Relaxed structures: Ag3CuS2

In Ag3CuS2, every Cu atom was replaced by Li or Au. Each began in the structure of Ag3CuS2, and the atoms and the lattice relaxed within its symmetry.

Ag3CuS2 (R-3m), relaxed in r2SCAN (our DFT code):
{"group": "R-3m", "cell": {"a": 7.851, "c": 8.165}, "sites": [["Ag", "9d", 0, 0.5, 0.5], ["Cu", "3b", 0, 0, 0.5], ["S", "6c", 0, 0, 0.2421]]}

Ag3CuS2 (R-3m), relaxed in SCAN+rVV10 (VASP):
{"group": "R-3m", "cell": {"a": 7.789, "c": 8.053}, "sites": [["Ag", "9d", 0, 0.5, 0.5], ["Cu", "3b", 0, 0, 0.5], ["S", "6c", 0, 0, 0.2397]]}

Ag3CuS2 (R-3m), relaxed in LDA (SIESTA):
{"group": "R-3m", "cell": {"a": 7.803, "c": 7.707}, "sites": [["Ag", "9d", 0, 0.5, 0.5], ["Cu", "3b", 0, 0, 0.5], ["S", "6c", 0, 0, 0.2292]]}

Ag3LiS2 (R-3m), unstable to distortion according to a learned potential, relaxed in r2SCAN (our DFT code) (doubtful: it relaxed to a cell whose proportions differ from the given one's by over 8%):
{"group": "R-3m", "cell": {"a": 7.039, "c": 10.358}, "sites": [["Ag", "9d", 0, 0.5, 0.5], ["Li", "3b", 0, 0, 0.5], ["S", "6c", 0, 0, 0.2795]]}

Ag3LiS2 (R-3m), unstable to distortion according to a learned potential, relaxed in SCAN+rVV10 (VASP):
{"group": "R-3m", "cell": {"a": 6.637, "c": 10.867}, "sites": [["Ag", "9d", 0, 0.5, 0.5], ["Li", "3b", 0, 0, 0.5], ["S", "6c", 0, 0, 0.2884]]}

Ag3LiS2 (R-3m), unstable to distortion according to a learned potential, relaxed in LDA (SIESTA) (doubtful: it relaxed to a cell whose proportions differ from the given one's by over 8%):
{"group": "R-3m", "cell": {"a": 6.208, "c": 11.396}, "sites": [["Ag", "9d", 0, 0.5, 0.5], ["Li", "3b", 0, 0, 0.5], ["S", "6c", 0, 0, 0.2968]]}

Ag3AuS2 (R-3m), unstable to distortion according to a learned potential, relaxed in PBEsol (our DFT code):
{"group": "R-3m", "cell": {"a": 7.828, "c": 8.333}, "sites": [["Ag", "9d", 0, 0.5, 0.5], ["Au", "3b", 0, 0, 0.5], ["S", "6c", 0, 0, 0.228]]}

Ag3AuS2 (R-3m), unstable to distortion according to a learned potential, relaxed in r2SCAN (our DFT code):
{"group": "R-3m", "cell": {"a": 7.919, "c": 8.441}, "sites": [["Ag", "9d", 0, 0.5, 0.5], ["Au", "3b", 0, 0, 0.5], ["S", "6c", 0, 0, 0.2296]]}

Ag3AuS2 (R-3m), unstable to distortion according to a learned potential, relaxed in SCAN+rVV10 (VASP):
{"group": "R-3m", "cell": {"a": 7.865, "c": 8.246}, "sites": [["Ag", "9d", 0, 0.5, 0.5], ["Au", "3b", 0, 0, 0.5], ["S", "6c", 0, 0, 0.2269]]}

Ag3AuS2 (R-3m), unstable to distortion according to a learned potential, relaxed in LDA (SIESTA):
{"group": "R-3m", "cell": {"a": 7.874, "c": 7.929}, "sites": [["Ag", "9d", 0, 0.5, 0.5], ["Au", "3b", 0, 0, 0.5], ["S", "6c", 0, 0, 0.2143]]}
